Relaxed structures: MnFe3PtPd

In MnFe3PtPd, every Pd atom was replaced by Co or Ni. Each began in the structure of MnFe3PtPd, and the atoms and the lattice relaxed within its symmetry.

MnFe3PtPd (Pmm2), spin-polarized, relaxed in LDA (our DFT code) (doubtful):
{"group": "Pmm2", "cell": {"a": 2.58, "b": 3.582, "c": 7.755}, "sites": [["Fe", "1a", 0, 0, 0.0162], ["Fe", "1a", 0, 0, 0.3159], ["Fe", "1a", 0, 0, 0.6664], ["Mn", "1d", 0.5, 0.5, 0.1674], ["Pd", "1d", 0.5, 0.5, 0.8422], ["Pt", "1d", 0.5, 0.5, 0.4919]]}

MnFe3PtCo (Pmm2), spin-polarized, relaxed in LDA (our DFT code) (doubtful):
{"group": "Pmm2", "cell": {"a": 2.514, "b": 3.446, "c": 7.532}, "sites": [["Co", "1d", 0.5, 0.5, 0.8436], ["Fe", "1a", 0, 0, 0.3079], ["Fe", "1a", 0, 0, 0.6888], ["Fe", "1a", 0, 0, 0.9998], ["Mn", "1d", 0.5, 0.5, 0.1599], ["Pt", "1d", 0.5, 0.5, 0.5]]}

MnFe3PtCo (Pmm2), spin-polarized, relaxed in r2SCAN (our DFT code) (doubtful):
{"group": "Pmm2", "cell": {"a": 2.684, "b": 3.749, "c": 7.697}, "sites": [["Co", "1d", 0.5, 0.5, 0.8395], ["Fe", "1a", 0, 0, 0.3296], ["Fe", "1a", 0, 0, 0.6798], ["Fe", "1a", 0, 0, 0.9912], ["Mn", "1d", 0.5, 0.5, 0.1571], ["Pt", "1d", 0.5, 0.5, 0.5028]]}

MnFe3PtNi (Pmm2), spin-polarized, relaxed in LDA (our DFT code) (doubtful):
{"group": "Pmm2", "cell": {"a": 2.517, "b": 3.505, "c": 7.528}, "sites": [["Fe", "1a", 0, 0, 0.0021], ["Fe", "1a", 0, 0, 0.3109], ["Fe", "1a", 0, 0, 0.6841], ["Mn", "1d", 0.5, 0.5, 0.1615], ["Ni", "1d", 0.5, 0.5, 0.8423], ["Pt", "1d", 0.5, 0.5, 0.4991]]}

MnFe3PtNi (Pmm2), spin-polarized, relaxed in r2SCAN (our DFT code) (doubtful):
{"group": "Pmm2", "cell": {"a": 2.674, "b": 3.756, "c": 7.705}, "sites": [["Fe", "1a", 0, 0, 0.3292], ["Fe", "1a", 0, 0, 0.6786], ["Fe", "1a", 0, 0, 0.9929], ["Mn", "1d", 0.5, 0.5, 0.1574], ["Ni", "1d", 0.5, 0.5, 0.8405], ["Pt", "1d", 0.5, 0.5, 0.5015]]}

MnFe3PtCo (Pmm2), held on the lattice of MnFe3PtPd, spin-polarized, relaxed in PBEsol (VASP) (doubtful):
{"group": "Pmm2", "cell": {"a": 2.612, "b": 3.679, "c": 7.795}, "sites": [["Co", "1d", 0.5, 0.5, 0.8399], ["Fe", "1a", 0, 0, 0.3279], ["Fe", "1a", 0, 0, 0.6823], ["Fe", "1a", 0, 0, 0.9928], ["Mn", "1d", 0.5, 0.5, 0.156], ["Pt", "1d", 0.5, 0.5, 0.5011]]}

MnFe3PtCo (Pmm2), held on the lattice of MnFe3PtPd, spin-polarized, relaxed in LDA (our DFT code) (doubtful):
{"group": "Pmm2", "cell": {"a": 2.58, "b": 3.582, "c": 7.755}, "sites": [["Co", "1d", 0.5, 0.5, 0.8434], ["Fe", "1a", 0, 0, 0.3127], ["Fe", "1a", 0, 0, 0.6879], ["Fe", "1a", 0, 0, 0.9983], ["Mn", "1d", 0.5, 0.5, 0.1591], ["Pt", "1d", 0.5, 0.5, 0.4986]]}

MnFe3PtCo (Pmm2), held on the lattice of MnFe3PtPd, spin-polarized, relaxed in r2SCAN (our DFT code):
{"group": "Pmm2", "cell": {"a": 2.723, "b": 3.835, "c": 7.901}, "sites": [["Co", "1d", 0.5, 0.5, 0.8393], ["Fe", "1a", 0, 0, 0.3314], ["Fe", "1a", 0, 0, 0.6789], ["Fe", "1a", 0, 0, 0.9887], ["Mn", "1d", 0.5, 0.5, 0.158], ["Pt", "1d", 0.5, 0.5, 0.5037]]}
